Relaxed structures: LaYO3

The outermost plane of La on both faces of a (010) film of LaYO3 was replaced by Al, Sc or Lu. The film has 20 atoms in its cell. They relaxed, at the in-plane lattice that an earlier step gave it.

A (010) film of LaYO3, about 8 Å thick (on the ordered crystal's own axes), relaxed in PBEsol (VASP):
20
Lattice="6.6182 -0.0001 0 -0.068 5.8574 0 0 0 18.635" pbc="T T F"
O 5.981 3.427 6.29
La 3.796 4.093 6.433
O 3.81 1.851 6.497
O 1.227 0.042 6.845
Y 5.986 1.273 6.759
O 4.923 5.474 8.018
Y 0.346 4.224 8.057
O 2.568 3.743 8.301
La 2.557 1.316 8.362
O 0.301 1.987 8.49
O 6.249 3.871 10.145
O 3.982 2.114 10.334
La 3.993 4.541 10.273
O 1.628 0.383 10.617
Y 6.205 1.633 10.578
O 5.323 5.815 11.79
Y 0.564 4.584 11.876
O 2.74 4.006 12.138
La 2.754 1.764 12.202
O 0.57 2.431 12.345

A (010) film of LaYO3, about 8 Å thick (on the ordered crystal's own axes), with Sc for the outermost La, relaxed in PBEsol (VASP):
20
Lattice="6.6182 -0.0001 0 -0.068 5.8574 0 0 0 19.0547" pbc="T T F"
O 5.879 3.398 6.578
O 3.775 1.926 6.785
Y 5.919 1.213 6.973
Sc 3.965 3.873 7
O 1.156 0.044 7.061
Y 0.378 4.183 8.243
O 4.853 5.403 8.165
La 2.511 1.261 8.539
O 2.596 3.739 8.493
O 0.252 1.94 8.716
O 6.298 3.917 10.339
La 4.039 4.596 10.515
O 3.954 2.119 10.562
Y 6.172 1.675 10.811
O 1.697 0.455 10.889
O 5.394 5.814 11.994
Sc 2.585 1.984 12.055
Y 0.631 4.644 12.081
O 2.776 3.931 12.27
O 0.671 2.459 12.477

A (010) film of LaYO3, about 8 Å thick (on the ordered crystal's own axes), with Lu for the outermost La, relaxed in PBEsol (VASP):
20
Lattice="6.6182 -0.0001 0 -0.068 5.8574 0 0 0 19.0547" pbc="T T F"
O 5.921 3.42 6.542
O 3.788 1.896 6.745
Lu 3.886 3.986 6.866
O 1.198 0.039 7.05
Y 5.95 1.249 6.963
O 4.879 5.44 8.182
Y 0.362 4.202 8.252
La 2.54 1.288 8.544
O 2.581 3.746 8.514
O 0.276 1.958 8.705
O 6.274 3.899 10.35
O 3.97 2.112 10.541
La 4.011 4.569 10.511
Y 6.189 1.655 10.802
O 1.671 0.417 10.872
O 5.352 5.818 12.005
Y 0.6 4.609 12.092
Lu 2.664 1.871 12.189
O 2.763 3.962 12.309
O 0.63 2.437 12.513
